Relaxed structures: Hf2ZrIn3

In Hf2ZrIn3, every In atom was replaced by Al, Ga or Pb. Each began in the structure of Hf2ZrIn3, and the atoms and the lattice relaxed within its symmetry.

Hf2ZrIn3 (Cmmm), relaxed in OFR2 (VASP):
{"group": "Cmmm", "cell": {"a": 4.37, "b": 13.121, "c": 4.399}, "sites": [["Hf", "4i", 0, 0.3321, 0], ["In", "2c", 0, 0.5, 0.5], ["In", "4j", 0, 0.1673, 0.5], ["Zr", "2a", 0, 0, 0]]}

Hf2ZrIn3 (Cmmm), relaxed in HSE06 (our DFT code):
{"group": "Cmmm", "cell": {"a": 4.406, "b": 13.221, "c": 4.451}, "sites": [["Hf", "4i", 0, 0.3324, 0], ["In", "2c", 0, 0.5, 0.5], ["In", "4j", 0, 0.167, 0.5], ["Zr", "2a", 0, 0, 0]]}

Hf2ZrIn3 (Cmmm), relaxed in HISS (our DFT code):
{"group": "Cmmm", "cell": {"a": 4.394, "b": 13.18, "c": 4.45}, "sites": [["Hf", "4i", 0, 0.3324, 0], ["In", "2c", 0, 0.5, 0.5], ["In", "4j", 0, 0.1672, 0.5], ["Zr", "2a", 0, 0, 0]]}

Hf2ZrAl3 (Cmmm), relaxed in PBEsol (our DFT code):
{"group": "Cmmm", "cell": {"a": 4.22, "b": 12.701, "c": 4.128}, "sites": [["Al", "2c", 0, 0.5, 0.5], ["Al", "4j", 0, 0.1678, 0.5], ["Hf", "4i", 0, 0.3323, 0], ["Zr", "2a", 0, 0, 0]]}

Hf2ZrAl3 (Cmmm), relaxed in OFR2 (VASP):
{"group": "Cmmm", "cell": {"a": 4.219, "b": 12.689, "c": 4.146}, "sites": [["Al", "2c", 0, 0.5, 0.5], ["Al", "4j", 0, 0.168, 0.5], ["Hf", "4i", 0, 0.3323, 0], ["Zr", "2a", 0, 0, 0]]}

Hf2ZrAl3 (Cmmm), relaxed in HSE06 (our DFT code):
{"group": "Cmmm", "cell": {"a": 4.256, "b": 12.767, "c": 4.175}, "sites": [["Al", "2c", 0, 0.5, 0.5], ["Al", "4j", 0, 0.1679, 0.5], ["Hf", "4i", 0, 0.3325, 0], ["Zr", "2a", 0, 0, 0]]}

Hf2ZrAl3 (Cmmm), relaxed in HISS (our DFT code):
{"group": "Cmmm", "cell": {"a": 4.248, "b": 12.745, "c": 4.175}, "sites": [["Al", "2c", 0, 0.5, 0.5], ["Al", "4j", 0, 0.168, 0.5], ["Hf", "4i", 0, 0.3325, 0], ["Zr", "2a", 0, 0, 0]]}

Hf2ZrGa3 (Cmmm), relaxed in PBEsol (our DFT code):
{"group": "Cmmm", "cell": {"a": 4.223, "b": 12.711, "c": 3.99}, "sites": [["Ga", "2c", 0, 0.5, 0.5], ["Ga", "4j", 0, 0.1678, 0.5], ["Hf", "4i", 0, 0.3326, 0], ["Zr", "2a", 0, 0, 0]]}

Hf2ZrGa3 (Cmmm), relaxed in OFR2 (VASP):
{"group": "Cmmm", "cell": {"a": 4.214, "b": 12.676, "c": 4.002}, "sites": [["Ga", "2c", 0, 0.5, 0.5], ["Ga", "4j", 0, 0.1682, 0.5], ["Hf", "4i", 0, 0.3326, 0], ["Zr", "2a", 0, 0, 0]]}

Hf2ZrGa3 (Cmmm), relaxed in HSE06 (our DFT code):
{"group": "Cmmm", "cell": {"a": 4.258, "b": 12.748, "c": 4.071}, "sites": [["Ga", "2c", 0, 0.5, 0.5], ["Ga", "4j", 0, 0.1678, 0.5], ["Hf", "4i", 0, 0.3327, 0], ["Zr", "2a", 0, 0, 0]]}

Hf2ZrGa3 (Cmmm), relaxed in HISS (our DFT code):
{"group": "Cmmm", "cell": {"a": 4.242, "b": 12.7, "c": 4.066}, "sites": [["Ga", "2c", 0, 0.5, 0.5], ["Ga", "4j", 0, 0.168, 0.5], ["Hf", "4i", 0, 0.3327, 0], ["Zr", "2a", 0, 0, 0]]}

Hf2ZrPb3 (Cmmm), relaxed in PBEsol (our DFT code):
{"group": "Cmmm", "cell": {"a": 4.2, "b": 15.468, "c": 4.249}, "sites": [["Hf", "4i", 0, 0.3303, 0], ["Pb", "2c", 0, 0.5, 0.5], ["Pb", "4j", 0, 0.1655, 0.5], ["Zr", "2a", 0, 0, 0]]}

Hf2ZrPb3 (Cmmm), relaxed in OFR2 (VASP):
{"group": "Cmmm", "cell": {"a": 4.182, "b": 15.628, "c": 4.236}, "sites": [["Hf", "4i", 0, 0.3303, 0], ["Pb", "2c", 0, 0.5, 0.5], ["Pb", "4j", 0, 0.1657, 0.5], ["Zr", "2a", 0, 0, 0]]}

Hf2ZrPb3 (Cmmm), relaxed in HSE06 (our DFT code):
{"group": "Cmmm", "cell": {"a": 4.209, "b": 15.771, "c": 4.258}, "sites": [["Hf", "4i", 0, 0.331, 0], ["Pb", "2c", 0, 0.5, 0.5], ["Pb", "4j", 0, 0.1655, 0.5], ["Zr", "2a", 0, 0, 0]]}

Hf2ZrPb3 (Cmmm), relaxed in HISS (our DFT code):
{"group": "Cmmm", "cell": {"a": 4.195, "b": 15.771, "c": 4.24}, "sites": [["Hf", "4i", 0, 0.3311, 0], ["Pb", "2c", 0, 0.5, 0.5], ["Pb", "4j", 0, 0.1656, 0.5], ["Zr", "2a", 0, 0, 0]]}

Hf2ZrAl3 (Cmmm), held on the lattice of Hf2ZrIn3, relaxed in r2SCAN (our DFT code):
{"group": "Cmmm", "cell": {"a": 4.406, "b": 13.226, "c": 4.437}, "sites": [["Al", "2c", 0, 0.5, 0.5], ["Al", "4j", 0, 0.1687, 0.5], ["Hf", "4i", 0, 0.3319, 0], ["Zr", "2a", 0, 0, 0]]}

Hf2ZrAl3 (Cmmm), held on the lattice of Hf2ZrIn3, relaxed in PBEsol (our DFT code):
{"group": "Cmmm", "cell": {"a": 4.367, "b": 13.124, "c": 4.387}, "sites": [["Al", "2c", 0, 0.5, 0.5], ["Al", "4j", 0, 0.1682, 0.5], ["Hf", "4i", 0, 0.3319, 0], ["Zr", "2a", 0, 0, 0]]}

Hf2ZrAl3 (Cmmm), held on the lattice of Hf2ZrIn3, relaxed in OFR2 (VASP):
{"group": "Cmmm", "cell": {"a": 4.371, "b": 13.121, "c": 4.399}, "sites": [["Al", "2c", 0, 0.5, 0.5], ["Al", "4j", 0, 0.1685, 0.5], ["Hf", "4i", 0, 0.3319, 0], ["Zr", "2a", 0, 0, 0]]}

Hf2ZrAl3 (Cmmm), held on the lattice of Hf2ZrIn3, relaxed in HSE06 (our DFT code):
{"group": "Cmmm", "cell": {"a": 4.405, "b": 13.227, "c": 4.451}, "sites": [["Al", "2c", 0, 0.5, 0.5], ["Al", "4j", 0, 0.1683, 0.5], ["Hf", "4i", 0, 0.3321, 0], ["Zr", "2a", 0, 0, 0]]}

Hf2ZrAl3 (Cmmm), held on the lattice of Hf2ZrIn3, relaxed in HISS (our DFT code):
{"group": "Cmmm", "cell": {"a": 4.394, "b": 13.181, "c": 4.449}, "sites": [["Al", "2c", 0, 0.5, 0.5], ["Al", "4j", 0, 0.1685, 0.5], ["Hf", "4i", 0, 0.3322, 0], ["Zr", "2a", 0, 0, 0]]}
